Relaxed structures: La2YScO6

In La2YScO6, every La atom was replaced by Ti, Nd or Bi. Each began in the structure of La2YScO6, and the atoms and the lattice relaxed within its symmetry.

La2YScO6 (P3m1), unstable to distortion according to a learned potential, relaxed in r2SCAN (VASP):
{"group": "P3m1", "cell": {"a": 3.756, "c": 11.807}, "sites": [["La", "1c", "2/3", "1/3", 0.3803], ["La", "1c", "2/3", "1/3", 0.8965], ["O", "1a", 0, 0, 0.0086], ["O", "1a", 0, 0, 0.4939], ["O", "1b", "1/3", "2/3", 0.3055], ["O", "1b", "1/3", "2/3", 0.8209], ["O", "1c", "2/3", "1/3", 0.1597], ["O", "1c", "2/3", "1/3", 0.6659], ["Sc", "1b", "1/3", "2/3", 0.1352], ["Y", "1b", "1/3", "2/3", 0.6336]]}

Ti2YScO6 (P3m1), spin-polarized, unstable to distortion according to a learned potential, relaxed in PBE (VASP):
{"group": "P3m1", "cell": {"a": 3.418, "c": 11.278}, "sites": [["O", "1a", 0, 0, 0.0057], ["O", "1a", 0, 0, 0.494], ["O", "1b", "1/3", "2/3", 0.3274], ["O", "1b", "1/3", "2/3", 0.8465], ["O", "1c", "2/3", "1/3", 0.1758], ["O", "1c", "2/3", "1/3", 0.6912], ["Sc", "1b", "1/3", "2/3", 0.1146], ["Ti", "1c", "2/3", "1/3", 0.3578], ["Ti", "1c", "2/3", "1/3", 0.876], ["Y", "1b", "1/3", "2/3", 0.611]]}

Ti2YScO6 (P3m1), spin-polarized, unstable to distortion according to a learned potential, relaxed in r2SCAN (VASP):
{"group": "P3m1", "cell": {"a": 3.406, "c": 11.158}, "sites": [["O", "1a", 0, 0, 0.0051], ["O", "1a", 0, 0, 0.4932], ["O", "1b", "1/3", "2/3", 0.3267], ["O", "1b", "1/3", "2/3", 0.846], ["O", "1c", "2/3", "1/3", 0.1752], ["O", "1c", "2/3", "1/3", 0.6912], ["Sc", "1b", "1/3", "2/3", 0.1151], ["Ti", "1c", "2/3", "1/3", 0.3589], ["Ti", "1c", "2/3", "1/3", 0.8769], ["Y", "1b", "1/3", "2/3", 0.6118]]}

Bi2YScO6 (P3m1), unstable to distortion according to a learned potential, relaxed in r2SCAN (VASP):
{"group": "P3m1", "cell": {"a": 3.679, "c": 11.827}, "sites": [["Bi", "1c", "2/3", "1/3", 0.368], ["Bi", "1c", "2/3", "1/3", 0.8822], ["O", "1a", 0, 0, 0.0207], ["O", "1a", 0, 0, 0.5071], ["O", "1b", "1/3", "2/3", 0.304], ["O", "1b", "1/3", "2/3", 0.8183], ["O", "1c", "2/3", "1/3", 0.1719], ["O", "1c", "2/3", "1/3", 0.6803], ["Sc", "1b", "1/3", "2/3", 0.1251], ["Y", "1b", "1/3", "2/3", 0.6222]]}
